Monoclinic AuCuIn2Se2Te2 from first principles

AuCuIn2Se2Te2 was modelled from AgCuIn2Se2Te2 (C2) by replacing Ag by Au.

Structure relaxed by r2SCAN in the program VASP. Also run on that structure: the hybrid HSE06 (VASP). Relaxed separately: PBEsol (Quantum ESPRESSO) and the machine-learned potential PET-OMAD-S+D3(BJ).

Computing times, on virtual CPUs of a shared Intel Xeon server
Method | k-points | One run
r2SCAN (VASP) | 5×5×6 | not given
r2SCAN (GPAW) | 5×5×6 | 4.9 min on 8 CPUs
PBEsol (Quantum ESPRESSO) | 5×5×6 | not given
HSE06 (VASP) | 3×3×4 | not given
PET-OMAD-S+D3(BJ) | n/a | under 1 s on 1 CPU
One run is the wall time to compute the 8-atom cell from scratch, at fixed geometry with those k-points, plus any analysis of its bands, orbitals and charges, which differs between methods.

Spin-orbit coupling is left out of the properties listed below, though the crystal holds Te.

The crystal is monoclinic (C2). Its primitive cell in extended XYZ format, in Å:
8
Lattice="4.3262 -6.1321 -0.0013 4.3262 6.1321 -0.0013 -4.3012 0 4.353" pbc="T T T"
Cu 2.176 -2.784 2.175
Se 4.231 -1.467 2.182
Se 0.12 -1.467 2.168
Au 4.326 -6.086 -0.001
In 4.326 0.022 -0.001
In 2.176 3.262 2.175
Te -2.184 1.733 4.181
Te 6.535 1.733 0.169

In has 2 Se at 2.64 to 2.67 and 2 Te at 2.80 Å; Cu has 2 Se at 2.44 and 2 Te at 2.57 Å.

At 0 K, PET-OMAD-S+D3(BJ) finds a vibration that is very soft or unstable.

Property | Method and value
Band gap (eV) | r2SCAN gives 0.00, HSE06 gives 0.29, PBEsol gives 0.00
Formation energy (eV/atom) | r2SCAN gives −0.387, PBEsol gives −0.237, PET-OMAD-S+D3(BJ) gives −0.147
Volume per atom (Å³) | r2SCAN gives 28.86, PBEsol gives 28.22, PET-OMAD-S+D3(BJ) gives 27.30

It has no band gap in r2SCAN.